Relaxed structures: Zr3Ir2RhAl3

One point defect at a time was put into Zr3Ir2RhAl3: Ir vacancy; Al-on-Ir antisite. The perfect cell has 27 atoms. Its lattice was held, and the atoms relaxed.

A neutral Ir vacancy in Zr3Ir2RhAl3 (P31m), 27-atom cell, relaxed in r2SCAN:
{"group": "R3", "cell": {"a": 12.241, "c": 10.779}, "sites": [["Al", "9b", 0.0801, 0.4997, 0.4965], ["Al", "9b", 0.0825, 0.5005, 0.8319], ["Al", "9b", 0.0844, 0.5021, 0.1714], ["Ir", "3a", 0, 0, 0.5084], ["Ir", "3a", 0, 0, 0.8251], ["Ir", "9b", 0.0005, 0.6712, 0.1665], ["Rh", "9b", 0.0048, 0.3366, 0.9998], ["Zr", "9b", 0.193, 0.1358, 0.3388], ["Zr", "9b", 0.1935, 0.1361, 0.9939], ["Zr", "9b", 0.1942, 0.7291, 0.3345]]}

A neutral Ir vacancy in Zr3Ir2RhAl3 (P31m), 27-atom cell, relaxed in PBEsol:
{"group": "R3", "cell": {"a": 12.201, "c": 10.664}, "sites": [["Al", "9b", 0.081, 0.501, 0.1631], ["Al", "9b", 0.0843, 0.2484, 0.8319], ["Al", "9b", 0.0848, 0.5032, 0.8381], ["Ir", "3a", 0, 0, 0.1755], ["Ir", "3a", 0, 0, 0.4914], ["Ir", "9b", 0.0004, 0.6708, 0.8333], ["Rh", "9b", 0.0046, 0.3364, 0.6665], ["Zr", "9b", 0.1934, 0.1352, 0.0052], ["Zr", "9b", 0.1937, 0.1354, 0.6608], ["Zr", "9b", 0.1946, 0.7304, 0.001]]}

A neutral Al-on-Ir antisite in Zr3Ir2RhAl3 (P31m), 27-atom cell, relaxed in r2SCAN:
{"group": "R3", "cell": {"a": 12.241, "c": 10.779}, "sites": [["Al", "3a", 0, 0, 0.1664], ["Al", "9b", 0.08, 0.4995, 0.496], ["Al", "9b", 0.0827, 0.2476, 0.1666], ["Al", "9b", 0.0833, 0.2484, 0.504], ["Ir", "3a", 0, 0, 0.5096], ["Ir", "3a", 0, 0, 0.8231], ["Ir", "9b", 0.0039, 0.6672, 0.8333], ["Rh", "9b", 0.0041, 0.3352, 0], ["Zr", "9b", 0.1943, 0.7258, 0.6569], ["Zr", "9b", 0.1948, 0.7265, 0.0094], ["Zr", "9b", 0.1955, 0.7298, 0.3341]]}

A neutral Al-on-Ir antisite in Zr3Ir2RhAl3 (P31m), 27-atom cell, relaxed in PBEsol:
{"group": "R3", "cell": {"a": 12.201, "c": 10.664}, "sites": [["Al", "3a", 0, 0, 0.8326], ["Al", "9b", 0.0814, 0.5011, 0.1635], ["Al", "9b", 0.0835, 0.2474, 0.8333], ["Al", "9b", 0.0839, 0.2475, 0.1698], ["Ir", "3a", 0, 0, 0.1748], ["Ir", "3a", 0, 0, 0.4919], ["Ir", "9b", 0.0035, 0.6673, 0.5001], ["Rh", "9b", 0.003, 0.3348, 0.6666], ["Zr", "9b", 0.1944, 0.7278, 0.3241], ["Zr", "9b", 0.195, 0.7279, 0.6753], ["Zr", "9b", 0.1965, 0.7307, 0.0008]]}
